Relaxed structures: CsTl4I5

Films of CsTl4I5 were cut with (001), (010) or (100) faces. Each has the bulk's composition, and bare surfaces. Indices refer to the conventional cell of the ordered crystal (Immm). The in-plane lattice was held at the bulk's, and all atoms relaxed.

CsTl4I5 (Immm), relaxed in PBEsol (GPAW):
{"group": "Immm", "cell": {"a": 4.939, "b": 7.047, "c": 24.941}, "sites": [["Cs", "2a", 0, 0, 0], ["I", "2d", 0, 0.5, 0], ["I", "4j", 0, 0.5, 0.1959], ["I", "4j", 0, 0.5, 0.3875], ["Tl", "4i", 0, 0, 0.2064], ["Tl", "4i", 0, 0, 0.3987]]}

The (001) surface of CsTl4I5 (Immm), 12.5 Å film, relaxed in r2SCAN (VASP):
10
Lattice="7.2283 0 0 0 5.0615 0 0 0 23.303" pbc="T T F"
Tl 3.614 2.531 6.513
I 0 2.531 6.693
I 3.614 0 8.708
Tl 0 0 8.963
I 0 2.531 11.651
Cs 3.614 2.531 11.651
Tl 0 0 14.34
I 3.614 0 14.595
I 0 2.531 16.61
Tl 3.614 2.531 16.79

The (001) surface of CsTl4I5 (Immm), 12.5 Å film, relaxed in PBEsol (GPAW):
10
Lattice="7.0468 0 0 0 4.9383 0 0 0 23.303" pbc="T T F"
Tl 3.523 2.469 6.61
I 0 2.469 6.793
I 3.523 0 8.768
Tl 0 0 9.036
I 0 2.469 11.651
Cs 3.523 2.469 11.651
Tl 0 0 14.267
I 3.523 0 14.535
I 0 2.469 16.51
Tl 3.523 2.469 16.693

The (010) surface of CsTl4I5 (Immm), 10.6 Å film, relaxed in r2SCAN (VASP):
30
Lattice="25.5398 0 0 0 5.0615 0 0 0 20.0566" pbc="T T F"
Cs 12.77 2.531 6.243
I 0 0 6.311
I 9.914 0 6.522
I 15.626 0 6.522
I 4.978 0 6.559
I 20.561 0 6.559
Tl 2.525 2.531 6.564
Tl 7.468 2.531 6.631
Tl 18.072 2.531 6.631
Tl 23.015 2.531 6.564
Cs 0 0 10.028
Tl 5.244 0 10.028
Tl 10.256 0 10.028
Tl 15.283 0 10.028
Tl 20.296 0 10.028
I 2.807 2.531 10.028
I 7.743 2.531 10.028
I 12.77 2.531 10.028
I 17.797 2.531 10.028
I 22.733 2.531 10.028
Tl 7.468 2.531 13.426
Tl 18.072 2.531 13.426
I 4.978 0 13.498
I 9.914 0 13.535
I 15.626 0 13.535
I 20.561 0 13.498
Tl 2.525 2.531 13.492
Tl 23.015 2.531 13.492
I 0 0 13.746
Cs 12.77 2.531 13.813

The (010) surface of CsTl4I5 (Immm), 10.6 Å film, relaxed in PBEsol (GPAW):
30
Lattice="24.9435 0 0 0 4.9383 0 0 0 20.0566" pbc="T T F"
Cs 12.472 2.469 6.323
I 0 0 6.377
I 4.852 0 6.633
I 9.666 0 6.604
I 15.277 0 6.604
I 20.092 0 6.633
Tl 2.457 2.469 6.656
Tl 7.277 2.469 6.71
Tl 17.666 2.469 6.71
Tl 22.487 2.469 6.656
Cs 0 0 10.028
Tl 5.143 0 10.028
Tl 10.027 0 10.028
Tl 14.917 0 10.028
Tl 19.8 0 10.028
I 2.759 2.469 10.028
I 7.575 2.469 10.028
I 12.472 2.469 10.028
I 17.369 2.469 10.028
I 22.185 2.469 10.028
Tl 7.277 2.469 13.347
Tl 17.666 2.469 13.347
I 4.852 0 13.424
I 20.092 0 13.424
Tl 2.457 2.469 13.4
Tl 22.487 2.469 13.4
I 9.666 0 13.452
I 15.277 0 13.452
I 0 0 13.68
Cs 12.472 2.469 13.734

The (100) surface of CsTl4I5 (Immm), 9.9 Å film, relaxed in r2SCAN (VASP):
40
Lattice="25.5398 0 0 0 7.2283 0 0 0 20.4194" pbc="T T F"
Cs 12.77 3.614 6.078
Tl 2.686 3.614 6.438
Tl 22.853 3.614 6.438
I 2.857 0 6.471
I 22.683 0 6.471
I 7.788 0 6.626
I 17.751 0 6.626
Tl 7.55 3.614 6.568
Tl 17.99 3.614 6.568
I 12.77 0 6.813
I 0 3.614 8.43
I 9.992 3.614 8.746
I 15.548 3.614 8.746
Tl 5.182 0 8.81
Tl 20.358 0 8.81
I 5.092 3.614 8.766
I 20.448 3.614 8.766
Cs 0 0 8.969
Tl 10.138 0 8.953
Tl 15.401 0 8.953
Tl 2.631 3.614 11.466
Cs 12.77 3.614 11.451
Tl 22.908 3.614 11.466
Tl 7.588 3.614 11.61
Tl 17.952 3.614 11.61
I 2.778 0 11.673
I 7.678 0 11.654
I 17.862 0 11.654
I 22.762 0 11.673
I 12.77 0 11.989
I 0 3.614 13.606
I 4.982 3.614 13.793
I 20.558 3.614 13.793
Tl 5.22 0 13.852
Tl 20.32 0 13.852
I 9.913 3.614 13.949
I 15.627 3.614 13.949
Tl 10.083 0 13.981
Tl 15.456 0 13.981
Cs 0 0 14.342

The (100) surface of CsTl4I5 (Immm), 9.9 Å film, relaxed in PBEsol (GPAW):
40
Lattice="24.9435 0 0 0 7.0468 0 0 0 20.4194" pbc="T T F"
Cs 12.472 3.523 6.162
I 2.793 0 6.52
I 22.151 0 6.52
Tl 2.636 3.523 6.54
Tl 22.307 3.523 6.54
I 7.599 0 6.692
I 17.344 0 6.692
Tl 7.376 3.523 6.654
Tl 17.568 3.523 6.654
I 12.472 0 6.896
I 0 3.523 8.489
Tl 5.056 0 8.845
Tl 19.887 0 8.845
I 4.987 3.523 8.837
I 9.77 3.523 8.797
I 15.174 3.523 8.797
I 19.956 3.523 8.837
Cs 0 0 8.97
Tl 9.901 0 8.992
Tl 15.043 0 8.992
Tl 2.571 3.523 11.427
Cs 12.472 3.523 11.449
Tl 22.373 3.523 11.427
I 2.702 0 11.623
I 7.485 0 11.583
I 17.459 0 11.583
I 22.241 0 11.623
Tl 7.416 3.523 11.575
Tl 17.528 3.523 11.575
I 12.472 0 11.931
I 0 3.523 13.523
I 4.872 3.523 13.727
I 20.071 3.523 13.727
Tl 5.096 0 13.766
Tl 19.848 0 13.766
Tl 9.835 0 13.88
Tl 15.108 0 13.88
I 9.679 3.523 13.899
I 15.264 3.523 13.899
Cs 0 0 14.257
